Relaxed structures: VCrMnGe

Films of VCrMnGe with (110) faces were cut to different thicknesses. Each has the bulk's composition, and bare surfaces. The in-plane lattice was held at the bulk's, and all atoms relaxed.

The (110) surface of VCrMnGe (F-43m), 4.1 Å film, spin-polarized, relaxed in r2SCAN (doubtful):
8
Lattice="5.8264 0 0 0 4.1199 0 0 0 15.0362" pbc="T T F"
Ge 0.013 2.06 6.166
V 2.896 2.06 6.348
Mn 1.391 0 6.575
Cr 4.44 0 6.564
Cr 1.527 2.06 8.472
Mn 4.304 2.06 8.461
V 5.809 0 8.688
Ge 2.927 0 8.87

The (110) surface of VCrMnGe (F-43m), 4.1 Å film, spin-polarized, relaxed in PBEsol (doubtful):
8
Lattice="5.7592 0 0 0 4.0724 0 0 0 15.0362" pbc="T T F"
Ge 0.045 2.036 6.254
V 2.829 2.036 6.53
Cr 4.391 0 6.594
Mn 1.373 0 6.678
Cr 1.512 2.036 8.442
Mn 4.253 2.036 8.358
V 5.709 0 8.506
Ge 2.925 0 8.782

The (110) surface of VCrMnGe (F-43m), 6.1 Å film, spin-polarized, relaxed in r2SCAN (doubtful):
12
Lattice="5.8264 0 0 0 4.1199 0 0 0 17.0724" pbc="T T F"
Ge 0.012 2.06 6.24
Cr 4.413 0 6.396
Mn 1.43 0 6.463
V 2.892 2.06 6.453
Ge 2.932 0 8.536
V 5.804 0 8.536
Cr 1.432 2.06 8.536
Mn 4.382 2.06 8.536
Mn 1.43 0 10.61
V 2.892 2.06 10.62
Cr 4.413 0 10.676
Ge 0.012 2.06 10.833

The (110) surface of VCrMnGe (F-43m), 6.1 Å film, spin-polarized, relaxed in PBEsol (doubtful):
12
Lattice="5.7592 0 0 0 4.0724 0 0 0 17.0724" pbc="T T F"
Ge 0.035 2.036 6.333
Cr 4.35 0 6.502
Mn 1.412 0 6.614
V 2.842 2.036 6.589
Ge 2.924 0 8.536
V 5.713 0 8.536
Cr 1.441 2.036 8.536
Mn 4.319 2.036 8.536
Mn 1.412 0 10.458
V 2.842 2.036 10.483
Cr 4.35 0 10.57
Ge 0.035 2.036 10.739

The (110) surface of VCrMnGe (F-43m), 8.1 Å film, spin-polarized, relaxed in r2SCAN (doubtful):
16
Lattice="5.8264 0 0 0 4.1199 0 0 0 19.1086" pbc="T T F"
Ge 0.014 2.06 6.154
Mn 1.427 0 6.433
Cr 4.426 0 6.388
V 2.9 2.06 6.405
Ge 2.92 0 8.499
V 5.807 0 8.537
Cr 1.429 2.06 8.46
Mn 4.384 2.06 8.467
Mn 1.47 0 10.642
Cr 4.342 0 10.648
Ge 0.007 2.06 10.61
V 2.894 2.06 10.571
V 5.813 0 12.704
Cr 1.513 2.06 12.72
Mn 4.34 2.06 12.676
Ge 2.927 0 12.954

The (110) surface of VCrMnGe (F-43m), 8.1 Å film, spin-polarized, relaxed in PBEsol (doubtful):
16
Lattice="5.7592 0 0 0 4.0724 0 0 0 19.1086" pbc="T T F"
Ge 0.037 2.036 6.296
Cr 4.35 0 6.521
Mn 1.397 0 6.647
V 2.831 2.036 6.587
Cr 1.453 2.036 8.482
Mn 4.326 2.036 8.49
Ge 2.907 0 8.586
V 5.735 0 8.555
Ge 0.027 2.036 10.522
Mn 1.447 0 10.619
Cr 4.333 0 10.626
V 2.855 2.036 10.554
V 5.711 0 12.521
Mn 4.277 2.036 12.462
Cr 1.471 2.036 12.588
Ge 2.917 0 12.813
